Relaxed structures: PdNiGe2

In PdNiGe2, every Ge atom was replaced by Si or Sn. Each began in the structure of PdNiGe2, and the atoms and the lattice relaxed within its symmetry.

PdNiSn2 (Pmn21), held on the lattice of PdNiGe2, relaxed in LDA (GPAW):
{"group": "Pmn2_1", "cell": {"a": 3.486, "b": 5.483, "c": 5.924}, "sites": [["Ni", "2a", 0, 0.259, 0.6778], ["Pd", "2a", 0, 0.7713, 0.822], ["Sn", "2a", 0, 0.4423, 0.0945], ["Sn", "2a", 0, 0.9173, 0.4057]]}
